Relaxed structures: GdLa3O

In GdLa3O, every Gd atom was replaced by Nd, Dy, Er or Lu. Each began in the structure of GdLa3O, and the atoms and the lattice relaxed within its symmetry.

LuLa3O (started in Pm-3m), relaxed in HSE06:
{"group": "P4/mmm", "cell": {"a": 5.173, "c": 5.183}, "sites": [["La", "1c", 0.5, 0.5, 0], ["La", "2e", 0, 0.5, 0.5], ["Lu", "1a", 0, 0, 0], ["O", "1d", 0.5, 0.5, 0.5]]}
